Relaxed structures: Ti2CrN3

Biaxial strain was applied to Ti2CrN3 in the (001) plane. Positive strain is tensile. The atoms and the rest of the lattice relaxed, so that the only stress is the imposed one.

Ti2CrN3 (I4/mmm), spin-polarized, relaxed in PBEsol (VASP):
{"group": "I4/mmm", "cell": {"a": 2.954, "c": 12.433}, "sites": [["Cr", "2a", 0, 0, 0], ["N", "2b", 0, 0, 0.5], ["N", "4e", 0, 0, 0.1659], ["Ti", "4e", 0, 0, 0.34]]}

Ti2CrN3 (I4/mmm), spin-polarized, relaxed in LDA (GPAW):
{"group": "I4/mmm", "cell": {"a": 2.928, "c": 12.342}, "sites": [["Cr", "2a", 0, 0, 0], ["N", "2b", 0, 0, 0.5], ["N", "4e", 0, 0, 0.1657], ["Ti", "4e", 0, 0, 0.3399]]}

Ti2CrN3 (I4/mmm), spin-polarized, relaxed in OFR2 (VASP):
{"group": "I4/mmm", "cell": {"a": 2.971, "c": 12.498}, "sites": [["Cr", "2a", 0, 0, 0], ["N", "2b", 0, 0, 0.5], ["N", "4e", 0, 0, 0.1663], ["Ti", "4e", 0, 0, 0.3396]]}

Ti2CrN3 (I4/mmm), spin-polarized, relaxed in LAK (VASP):
{"group": "I4/mmm", "cell": {"a": 3.02, "c": 12.688}, "sites": [["Cr", "2a", 0, 0, 0], ["N", "2b", 0, 0, 0.5], ["N", "4e", 0, 0, 0.1663], ["Ti", "4e", 0, 0, 0.3371]]}

Ti2CrN3 (I4/mmm), -0.75% biaxial strain in the (001) plane, spin-polarized, relaxed in PBEsol (VASP):
{"group": "I4/mmm", "cell": {"a": 2.932, "c": 12.475}, "sites": [["Cr", "2a", 0, 0, 0], ["N", "2b", 0, 0, 0.5], ["N", "4e", 0, 0, 0.166], ["Ti", "4e", 0, 0, 0.3405]]}

Ti2CrN3 (I4/mmm), -0.75% biaxial strain in the (001) plane, spin-polarized, relaxed in LDA (GPAW):
{"group": "I4/mmm", "cell": {"a": 2.906, "c": 12.384}, "sites": [["Cr", "2a", 0, 0, 0], ["N", "2b", 0, 0, 0.5], ["N", "4e", 0, 0, 0.1658], ["Ti", "4e", 0, 0, 0.3403]]}

Ti2CrN3 (I4/mmm), -0.75% biaxial strain in the (001) plane, spin-polarized, relaxed in LAK (VASP):
{"group": "I4/mmm", "cell": {"a": 2.998, "c": 12.729}, "sites": [["Cr", "2a", 0, 0, 0], ["N", "2b", 0, 0, 0.5], ["N", "4e", 0, 0, 0.1663], ["Ti", "4e", 0, 0, 0.3374]]}

Ti2CrN3 (I4/mmm), -1.5% biaxial strain in the (001) plane, spin-polarized, relaxed in PBEsol (VASP):
{"group": "I4/mmm", "cell": {"a": 2.91, "c": 12.52}, "sites": [["Cr", "2a", 0, 0, 0], ["N", "2b", 0, 0, 0.5], ["N", "4e", 0, 0, 0.1661], ["Ti", "4e", 0, 0, 0.3411]]}

Ti2CrN3 (I4/mmm), -1.5% biaxial strain in the (001) plane, spin-polarized, relaxed in LDA (GPAW):
{"group": "I4/mmm", "cell": {"a": 2.884, "c": 12.427}, "sites": [["Cr", "2a", 0, 0, 0], ["N", "2b", 0, 0, 0.5], ["N", "4e", 0, 0, 0.1659], ["Ti", "4e", 0, 0, 0.3408]]}

Ti2CrN3 (I4/mmm), -1.5% biaxial strain in the (001) plane, spin-polarized, relaxed in LAK (VASP):
{"group": "I4/mmm", "cell": {"a": 2.975, "c": 12.776}, "sites": [["Cr", "2a", 0, 0, 0], ["N", "2b", 0, 0, 0.5], ["N", "4e", 0, 0, 0.1663], ["Ti", "4e", 0, 0, 0.338]]}

Ti2CrN3 (I4/mmm), -2.25% biaxial strain in the (001) plane, spin-polarized, relaxed in PBEsol (VASP):
{"group": "I4/mmm", "cell": {"a": 2.887, "c": 12.567}, "sites": [["Cr", "2a", 0, 0, 0], ["N", "2b", 0, 0, 0.5], ["N", "4e", 0, 0, 0.1662], ["Ti", "4e", 0, 0, 0.3417]]}

Ti2CrN3 (I4/mmm), -2.25% biaxial strain in the (001) plane, spin-polarized, relaxed in LDA (GPAW):
{"group": "I4/mmm", "cell": {"a": 2.862, "c": 12.475}, "sites": [["Cr", "2a", 0, 0, 0], ["N", "2b", 0, 0, 0.5], ["N", "4e", 0, 0, 0.1661], ["Ti", "4e", 0, 0, 0.3414]]}

Ti2CrN3 (I4/mmm), -2.25% biaxial strain in the (001) plane, spin-polarized, relaxed in OFR2 (VASP):
{"group": "I4/mmm", "cell": {"a": 2.904, "c": 12.63}, "sites": [["Cr", "2a", 0, 0, 0], ["N", "2b", 0, 0, 0.5], ["N", "4e", 0, 0, 0.1666], ["Ti", "4e", 0, 0, 0.3413]]}

Ti2CrN3 (I4/mmm), -2.25% biaxial strain in the (001) plane, spin-polarized, relaxed in LAK (VASP):
{"group": "I4/mmm", "cell": {"a": 2.953, "c": 12.819}, "sites": [["Cr", "2a", 0, 0, 0], ["N", "2b", 0, 0, 0.5], ["N", "4e", 0, 0, 0.1663], ["Ti", "4e", 0, 0, 0.3383]]}

Ti2CrN3 (I4/mmm), -2.25% biaxial strain in the (001) plane, other dimensions held, spin-polarized, relaxed in PBEsol (VASP):
{"group": "I4/mmm", "cell": {"a": 2.887, "c": 12.434}, "sites": [["Cr", "2a", 0, 0, 0], ["N", "2b", 0, 0, 0.5], ["N", "4e", 0, 0, 0.1663], ["Ti", "4e", 0, 0, 0.3407]]}

Ti2CrN3 (I4/mmm), -2.25% biaxial strain in the (001) plane, other dimensions held, spin-polarized, relaxed in LDA (GPAW):
{"group": "I4/mmm", "cell": {"a": 2.862, "c": 12.342}, "sites": [["Cr", "2a", 0, 0, 0], ["N", "2b", 0, 0, 0.5], ["N", "4e", 0, 0, 0.1661], ["Ti", "4e", 0, 0, 0.3403]]}

Ti2CrN3 (I4/mmm), -2.25% biaxial strain in the (001) plane, other dimensions held, spin-polarized, relaxed in LAK (VASP):
{"group": "I4/mmm", "cell": {"a": 2.953, "c": 12.687}, "sites": [["Cr", "2a", 0, 0, 0], ["N", "2b", 0, 0, 0.5], ["N", "4e", 0, 0, 0.1664], ["Ti", "4e", 0, 0, 0.3379]]}
